Ga7CCl12 (R-3)

The starting structure is that of Sc7CBr12 (R3), with Sc replaced by Ga and Br replaced by Cl.

Structure relaxed by PBE in the program VASP. Relaxed separately: the machine-learned potential PET-MAD-S 1.6.

Computing times, on virtual CPUs of a shared server
Method | k-points | One run
PBE (VASP) | 4×4×4 | 2.4 min on 8 CPUs
r2SCAN+D4 (VASP) | 4×4×4 | 3.6 min on 16 CPUs
PET-MAD-S 1.6 | n/a | under 1 s on 1 CPU
One run is the wall time to compute the 20-atom cell from scratch, at fixed geometry with those k-points, plus any analysis of its bands, orbitals and charges, which differs between methods.

A machine-learned potential finds that this structure, once disturbed, distorts and gains at least 187 meV per atom. The density of states is a broadened average over interpolated bands, and can be 20% or more from the value at the Fermi level itself. The formation energy's elemental references include diamond-cubic C.

The crystal is trigonal (R-3). Its primitive cell in extended XYZ format, in Å:
20
Lattice="6.5357 3.7734 3.047 -6.5357 3.7734 3.047 0 -7.5468 3.047" pbc="T T T"
C 0 0 0.02
Cl -3.978 1.057 2.831
Cl 2.905 2.916 2.831
Cl 1.073 -3.974 2.831
Cl 1.351 1.411 5.98
Cl 0.546 -1.876 5.98
Cl -1.898 0.465 5.98
Cl -2.905 -2.916 6.35
Cl -1.073 3.974 6.35
Cl 3.978 -1.057 6.35
Cl 1.898 -0.465 3.202
Cl -1.351 -1.411 3.202
Cl -0.546 1.876 3.202
Ga 0 0 4.591
Ga 1.868 -0.583 7.867
Ga -1.439 -1.326 7.867
Ga -0.429 1.909 7.867
Ga 1.439 1.326 1.315
Ga 0.429 -1.909 1.315
Ga -1.868 0.583 1.315

At 0 K, PET-MAD-S 1.6 finds it unstable, with imaginary vibration at the zone centre (down to 179i cm⁻¹).

Method | Formation energy (eV/atom) | Volume per atom (Å³) | Bulk modulus (GPa) | Density of states within 0.4 eV of E_F (states/eV per atom)
PBE | −0.644 | 22.54 | n/a | 0.15
PET-MAD-S 1.6 | −0.753 | 21.08 | 34 | n/a

It has no band gap in PBE, and the states at the Fermi level are mainly Ga s and Cl p.